Crystal record: MoNiCu (I4mm)

This crystal was built from CoNiCu (I4mm) by replacing Co by Mo.

The geometry is from r2SCAN (our DFT code, 500 eV cutoff) under symmetry constraints. Values from the hybrid HSE06 (our DFT code), PBEsol (our DFT code) and the hybrid HISS (our DFT code) follow a separate relaxation.

Computing times, on virtual CPUs of a shared AMD EPYC server
Method | k-points | One run
r2SCAN (our DFT code) | 14×14×14 | 64 s on 1 CPU
PBEsol (our DFT code) | 14×14×14 | 40 s on 1 CPU
r2SCAN (our DFT code, second run) | 14×14×14 | 34 s on 1 CPU
OFR2 (VASP) | 14×14×14 | not given
HSE06 (our DFT code) | 11×11×11 | 59 s on 4 CPUs
HISS (our DFT code) | 11×11×11 | 47 s on 4 CPUs
One run is the wall time to compute the 3-atom cell from scratch, at fixed geometry with those k-points, plus any analysis of its bands, orbitals and charges, which differs between methods.

The properties listed below are for a state with no moment on Ni. The Fermi velocity is from interpolated bands, which at times puts it 10 to 20% too low. HSE06 tends to make a metal's bands too wide and its moments too large, so a GGA is often nearer to measurement. HISS tends to make a metal's bands too wide and its moments too large, so a GGA is often nearer to measurement. HISS is a doubly range-separated hybrid on PBE, with exact exchange only at middle range. The density of states is a broadened average over interpolated bands, and can be 20% or more from the value at the Fermi level itself.

The crystal is tetragonal (I4mm). Its primitive cell in fractional coordinates:
a, b, c = 2.615, 2.615, 5.767 Å; α, β, γ = 103.11°, 76.89°, 90°
Mo 0.0005 0.9995 0.999
Ni 0.3336 0.6664 0.3327
Cu 0.6814 0.3186 0.6373

Property | r2SCAN | HSE06 | PBEsol | HISS
Formation energy (eV/atom) | 0.105 | 0.205 | 0.062 | n/a
Volume per atom (Å³) | 12.46 | 12.47 | 12.30 | 12.35
Bulk modulus (GPa) | n/a | 207 | 224 | n/a
Density of states at E_F (states/eV per atom) | 0.64 | 0.46 | 0.67 | 0.44
Shear modulus (GPa) | n/a | 91 | 98 | n/a
Debye temperature from elasticity (K) | n/a | 440 | 456 | n/a
Highest phonon at Γ (cm⁻¹) | 254 | 252 | 257 | 258
Mean Fermi velocity (10⁵ m/s) | 4.7 | 6.1 | 4.5 | 6.4

It has no band gap in r2SCAN, and the states at the Fermi level are mainly Mo d and Ni d. It has none in HSE06 or HISS either. The machine-learned potential SevenNet-0 has no result, as it relaxes the crystal to another structure. The force field EAM has no result, as it relaxes the crystal to another structure.

At 0 K, r2SCAN finds no imaginary vibration at the zone centre. In r2SCAN it is unstable against its elements.